IrPtAl6 (P-6m2)

IrPtAl6 was derived from IrCuAl6 (P-6m2; itself made from IrAl3 by substitution) by replacing Cu by Ru, then replacing Ru by Pt.

We optimised the atoms and lattice with plane-wave r2SCAN in VASP, keeping the symmetry. For comparison we relaxed it with PBE (VASP) and the machine-learned potential PET-OMAD-S.

Computing times, on virtual CPUs of a shared server
Method | k-points | One run
r2SCAN (VASP) | 11×11×5 | not given
r2SCAN (GPAW) | 11×11×5 | 1.8 min on 6 CPUs
PBE (VASP) | 11×11×5 | not given
LAK (VASP) | 11×11×5 | not given
PET-OMAD-S | n/a | under 1 s on 1 CPU
One run is the wall time to compute the 8-atom cell from scratch, at fixed geometry with those k-points, plus any analysis of its bands, orbitals and charges, which differs between methods.

A machine-learned potential finds that this structure, once disturbed, distorts and gains at least 66 meV per atom. The density of states is a broadened average over interpolated bands, and can be 20% or more from the value at the Fermi level itself.

{"space_group": "P-6m2 (No. 187)", "abc_angstrom": [4.3, 4.3, 7.723], "angles": [90, 90, 120], "sites": [["Al", "1d", 0.3333, 0.6667, 0.5], ["Al", "1c", 0.3333, 0.6667, 0], ["Al", "2g", 0, 0, 0.1679], ["Al", "2i", 0.6667, 0.3333, 0.3245], ["Pt", "1b", 0, 0, 0.5], ["Ir", "1e", 0.6667, 0.3333, 0]]}

At 0 K, PBE finds it unstable, with imaginary vibration at the zone centre (down to 203i cm⁻¹).

Property | r2SCAN | PBE | PET-OMAD-S
Formation energy (eV/atom) | −0.647 | −0.577 | −0.567
Volume per atom (Å³) | 15.46 | 15.82 | 15.53
Bulk modulus (GPa) | n/a | n/a | 134
Density of states at E_F (states/eV per atom) | 0.31 | 0.38 | n/a
Highest phonon at Γ (cm⁻¹) | n/a | 404 | 396

It has no band gap in r2SCAN.